Trigonal MgGe2Zn2O5 from first principles

This crystal was modelled from MgCd2Zn2O5 (R3m; itself made from ZnO by substitution) by replacing Cd by Ge.

Method
r2SCAN: meta-GGA DFT, gave the structure
HSE06: hybrid DFT, relaxed for itself
PBEsol: plane-wave DFT, relaxed for itself

Computing times, on virtual CPUs of a shared AMD EPYC server
Method | k-points | One run
r2SCAN | 11×11×11 | 3.6 min on 1 CPU
PBEsol | 11×11×11 | 1.9 min on 1 CPU
r2SCAN (second run) | 11×11×11 | 90 s on 1 CPU
HSE06 | 10×10×10 | 60 s on 16 CPUs
One run is the wall time to compute the 10-atom cell from scratch, at fixed geometry with those k-points, plus any analysis of its bands, orbitals and charges, which differs between methods.

A machine-learned potential finds that this structure, once disturbed, distorts and gains at least 123 meV per atom.

Structure
The crystal is trigonal (R3m). Its primitive cell in POSCAR format:
MgGe2Zn2O5
1.0
0 1.6159 -2.7989
0 -3.2319 0
-15.2886 0 1.8659
O Mg Zn Ge
5 1 2 2
Direct
0.7077 0.3539 0.0616
0.4847 0.7424 0.2271
0.3183 0.1591 0.4774
0.0973 0.5486 0.6459
0.876 0.938 0.8141
0.8015 0.4007 0.2022
0.4137 0.2069 0.6206
0.1918 0.5959 0.7877
0.999 0.9995 0.9985
0.6099 0.8049 0.4148

Mg has 4 O at 1.90 to 2.15 Å; Zn has 4 O at 1.91 to 2.19 Å; Ge has 3 O at 2.10 Å.

Stability
At 0 K, r2SCAN finds it unstable, with imaginary vibration at the zone centre (down to 48i cm⁻¹).

Properties
Property | r2SCAN | HSE06 | PBEsol
Band gap (eV) | 0.30 | 1.22 | 0.61
Formation energy (eV/atom) | −1.394 | −1.286 | −1.338
Volume per atom (Å³) | 13.83 | 14.05 | 13.40
Harmonic-mean electron mass (m_e) | 0.831 | 0.734 | n/a
Harmonic-mean hole mass (m_e) | 0.74 | 0.81 | n/a
Highest TO phonon at Γ (cm⁻¹) | 637 | n/a | 573

In r2SCAN the gap is indirect; the valence edge is mainly O p; the conduction edge is mainly Ge p and O p.